Computed properties of Na2LaRuO6 (Fm-3m)

Na2LaRuO6 was built from K2LaRuO6 (Fm-3m) by replacing K by Na.

VASP relaxed the cell in r2SCAN, with PBE PAW potentials (O, Na_pv, Ru_pv, La), a 520 eV cutoff, Gaussian smearing of 0.1 eV. A copy was also relaxed with PBEsol (VASP), the machine-learned potential MACE-MPA-0 and BEEF-vdW (VASP).

Computing times, on virtual CPUs of a shared Intel Xeon server
Method | k-points | One run
r2SCAN (VASP) | 6×6×6 | not given
PBEsol (VASP) | 6×6×6 | not given
BEEF-vdW (VASP) | 6×6×6 | not given
SCAN (VASP) | 6×6×6 | not given
MACE-MPA-0 | n/a | under 1 s on 1 CPU
PBEsol+DMFT (w2dynamics) | 10×10×10 | 14 min on 8 CPUs
One run is the wall time to compute the 10-atom cell from scratch, at fixed geometry with those k-points, plus any analysis of its bands, orbitals and charges, which differs between methods. DMFT's k-points and times are for primitive cells, which can have fewer atoms, and one run covers its bands and all the iterations of its loop.

A machine-learned potential finds that this structure, once disturbed, distorts and gains at least 63 meV per atom. BEEF-vdW is a GGA with nonlocal correlation for dispersion forces, fitted with surface chemistry in mind. The density of states is a broadened average over interpolated bands, and can be 20% or more from the value at the Fermi level itself.

Method | Formation energy (eV/atom) | Volume per atom (Å³) | Density of states at E_F (states/eV per atom) | Highest phonon at Γ (cm⁻¹)
r2SCAN | −1.774 | 14.91 | 0.42 | n/a
PBEsol | −1.690 | 14.75 | 0.39 | 814
MACE-MPA-0 | −1.772 | 15.25 | n/a | 756
BEEF-vdW | −1.662 | 15.38 | 0.47 | 770

It has no band gap in r2SCAN, and the states at the Fermi level are mainly Ru d and O p. The hybrid HSE06 in the program VASP has no result, as it failed a test of convergence. The hybrid HSE12 in the program VASP has no result, as it failed a test of convergence. Dynamical mean-field theory (PBEsol+DMFT in w2dynamics; U = 4.8 eV and J = 0.62 eV on Ru d; a static U of 8 eV on O p; no 4f states) describes the paramagnet at 600 K. Such results depend on U and J, and some true Mott insulators stay metals. The paramagnet is a Fermi liquid. It has a mass enhancement of 1.2 and no large unscreened d moment.

At 0 K, PBEsol finds it unstable against strain.

data_Na2LaRuO6
_symmetry_space_group_name_H-M 'Fm-3m'
_symmetry_Int_Tables_number 225
_cell_length_a 8.418
_cell_length_b 8.418
_cell_length_c 8.418
_cell_angle_alpha 90
_cell_angle_beta 90
_cell_angle_gamma 90
loop_
_atom_site_label
_atom_site_fract_x
_atom_site_fract_y
_atom_site_fract_z
O1 0 0 0.278
Na1 0.25 0.25 0.25
Ru1 0 0 0.5
La1 0 0 0